Crystal record: BaAu2SnS2Se2 (C2)

BaAu2SnS2Se2 was derived from BaAg2SnS2Se2 (C2) by replacing Ag by Au.

Method
Structure relaxed by PBEsol in our DFT code. Also run on that structure: the hybrid HSE06 (VASP). Relaxed separately: the machine-learned potential PET-OMAD-S and r2SCAN (our DFT code).

Computing times, on virtual CPUs of a shared AMD EPYC server
Method | k-points | One run
PBEsol (our DFT code) | 7×7×7 | 3.9 min on 1 CPU
r2SCAN (our DFT code) | 7×7×7 | 2.6 min on 1 CPU
HSE06 (VASP) | 4×4×4 | not given
PET-OMAD-S | n/a | under 1 s on 1 CPU
One run is the wall time to compute the 8-atom cell from scratch, at fixed geometry with those k-points, plus any analysis of its bands, orbitals and charges, which differs between methods.

The formation energy's elemental references include the S8 molecule.

Structure
{"space_group": "C2 (No. 5)", "abc_angstrom": [10.443, 7.773, 6.672], "angles": [90, 127.81, 90], "sites": [["S", "4c", 0.3228, 0.6818, 0.1217], ["Se", "4c", 0.317, 0.3164, 0.5435], ["Au", "4c", 0.1765, 0.0082, 0.1595], ["Sn", "2b", 0, 0.0042, 0.5], ["Ba", "2a", 0, 0.4904, 0]]}

Ba has 4 S at 3.30 to 3.42 and 4 Se at 3.35 to 3.49 Å; Sn has 2 S at 2.44 and 2 Se at 2.56 Å.

Properties
Property | Method and value
Band gap (eV) | PBEsol gives 0.57, HSE06 gives 1.30, r2SCAN gives 1.15
Formation energy (eV/atom) | PBEsol gives −0.717, PET-OMAD-S gives −0.700, r2SCAN gives −0.864
Volume per atom (Å³) | PBEsol gives 26.74, PET-OMAD-S gives 26.78, r2SCAN gives 28.31
Bulk modulus (GPa) | PET-OMAD-S gives 31, r2SCAN gives 29
Harmonic-mean electron mass (m_e) | r2SCAN gives 0.403
Harmonic-mean hole mass (m_e) | r2SCAN gives 0.60
Shear modulus (GPa) | PET-OMAD-S gives 11, r2SCAN gives 10
Debye temperature from elasticity (K) | PET-OMAD-S gives 141, r2SCAN gives 139

In PBEsol the gap is indirect.

Stability
At 0 K, PBEsol finds no imaginary vibration at the zone centre.